Ti3CO8 (P1)

This crystal was built from SiO2 (P1) by replacing 25% of the Si by C in an ordered pattern, then replacing Si by Ti.

Method
PBEsol: plane-wave DFT (our DFT code), gave the structure
HSE06: hybrid DFT (our DFT code), relaxed for itself
SevenNet-0: machine-learned potential, relaxed for itself

Computing times, on virtual CPUs of a shared AMD EPYC server
Method | k-points | One run
PBEsol (our DFT code) | 6×4×4 | 67 s on 1 CPU
MS-PBEl (VASP) | 6×4×4 | not given
HSE06 (our DFT code) | 4×3×3 | 2 min on 1 CPU
HISS (our DFT code) | 4×3×3 | 2.1 min on 1 CPU
HSE06 (VASP) | 3×3×3 | not given
HSE06+BSE (VASP) | 5×4×4 | not given
SevenNet-0 | n/a | under 1 s on 1 CPU
One run is the wall time to compute the 12-atom cell from scratch, at fixed geometry with those k-points, plus any analysis of its bands, orbitals and charges, which differs between methods. Semilocal runs correct the energies, forces and stresses of HSE06 (our DFT code) and HISS (our DFT code) for a coarse k-mesh, and a single run's time leaves them out. The time of a method with +BSE in its name includes its semilocal bands and screening, but not the run whose gap it borrows.

The relaxed crystal lies within 0.1 Å of the higher symmetry C2. In a test of crystals so near a higher symmetry, about one in twenty had stopped over 1 meV per atom short of its minimum. The formation energy's elemental references include diamond-cubic C. The HSE06 k-mesh is coarse, which can put its gap about 0.05 eV off.

Structure
The crystal is triclinic, P1 (No. 1), with a = 5.147 Å, b = 7.276 Å, c = 7.299 Å, α = 115.4°, β = 100.7°, γ = 100.9°. Its sites are O (0.027, 0.910, 0.775), (0.708, 0.940, 0.401), (0.798, 0.867, 0.995), (0.532, 0.549, 0.426), (0.356, 0.567, 0.033), (0.270, 0.973, 0.096), (0.033, 0.644, 0.329), (0.035, 0.197, 0.070); C (0.033, 0.986, 0.984); Ti (0.831, 0.768, 0.495), (0.533, 0.845, 0.123), (0.233, 0.477, 0.207).

Properties
Property | PBEsol | HSE06 | SevenNet-0
Band gap (eV) | 3.26 | 4.98 | n/a
Formation energy (eV/atom) | −2.493 | −2.566 | −2.519
Volume per atom (Å³) | 19.27 | 19.17 | 20.06
Mean static permittivity | 6.4 | n/a | n/a
Harmonic-mean electron mass (m_e) | n/a | 2.990 | n/a

In PBEsol the gap is indirect; the valence edge is mainly O p; the conduction edge is mainly Ti d. Local-orbital LDA+U in the program SIESTA has no result, as its relaxation didn't settle in 14 steps. r2SCAN in our DFT code has no result, as its relaxation didn't settle in 14 steps. Excitons were added by the Bethe-Salpeter equation (HSE06+BSE, in VASP), on PBEsol bands moved rigidly to the gap of HSE06. In tests, such excitons' binding energies lay up to 35% above those of published calculations. The ions are held still. In a polar crystal their screening weakens the real binding, at times severalfold if it is well under 1 eV. The equation's k-mesh and limited bands can put its refractive index 5% off, or 10% near the absorption edge. HSE06's gap is often 1 to 3 eV too narrow in a wide-gap crystal, and about 1 eV in a thin film, which puts the excitons too low by as much, and an index up to 15% too high. In HSE06+BSE, the lowest direct exciton's binding energy is 1.45 eV, the lowest bright exciton's energy is 3.72 eV and the mean refractive index at 589 nm is 1.87. The binding energy counts from the smallest direct gap, and that exciton is dark or weak.

Stability
At 0 K, PBEsol finds it unstable against strain.